Crystal record: HfTiCu4In2 (P4/mmm)

HfTiCu4In2 was modelled from ScTiCu4In2 (P4/mmm) by replacing Sc by Hf.

We optimised the atoms and lattice with plane-wave r2SCAN in our DFT code, keeping the symmetry. For comparison we relaxed it with the hybrid HSE06 (our DFT code).

Computing times, on virtual CPUs of a shared AMD EPYC server
Method | k-points | One run
r2SCAN (our DFT code) | 9×9×6 | 63 s on 1 CPU
OFR2 (VASP) | 9×9×6 | not given
SCAN (VASP) | 9×9×6 | not given
HSEsol (our DFT code) | 7×7×5 | 59 s on 6 CPUs
HSE06 (our DFT code) | 7×7×5 | 49 s on 6 CPUs
One run is the wall time to compute the 8-atom cell from scratch, at fixed geometry with those k-points, plus any analysis of its bands, orbitals and charges, which differs between methods.

The resistivity is only the part that phonons cause in a perfect, ordered crystal, by the Boltzmann equation with harmonic phonons and no thermal expansion. In tests, half of 74 compounds measured 1.1 to 2 times r2SCAN's value, or 1.2 to 2.1 times PBEsol's, in part from their defects. A quarter measured more, carbides often several times as much, and a few about a third less than was computed. Spin-orbit coupling is left out, and can matter with Hf: in tests with Ta, W, Re, Ir and Pt, leaving it out put the resistivity 4 to 36% low. The mean over directions is the inverse of the mean conductivity, and is near a polycrystal's value. HSE06 tends to make a metal's bands too wide and its moments too large, so a GGA is often nearer to measurement.

The crystal is tetragonal (P4/mmm). Its primitive cell in JSON:
{"lattice_angstrom": [[4.43, 0.0, 0.0], [0.0, 4.43, 0.0], [0.0, 0.0, 6.3005]], "species": ["Hf", "Ti", "Cu", "Cu", "Cu", "Cu", "In", "In"], "fractional": [[0.0, 0.0, 0.0], [0.5, 0.5, 0.5], [0.0, 0.5, 0.2587], [0.0, 0.5, 0.7413], [0.5, 0.0, 0.2587], [0.5, 0.0, 0.7413], [0.0, 0.0, 0.5], [0.5, 0.5, 0.0]]}

Method | Formation energy (eV/atom) | Volume per atom (Å³) | Resistivity from phonons at 300 K (mean over directions), in μΩ cm | Bulk modulus (GPa)
r2SCAN | −0.183 | 15.46 | 17.2 | n/a
HSE06 | −0.177 | 15.68 | n/a | 126

It has no band gap in r2SCAN. It has none in HSEsol or HSE06 either.

At 0 K, r2SCAN finds no imaginary vibration in a supercell of 144 atoms.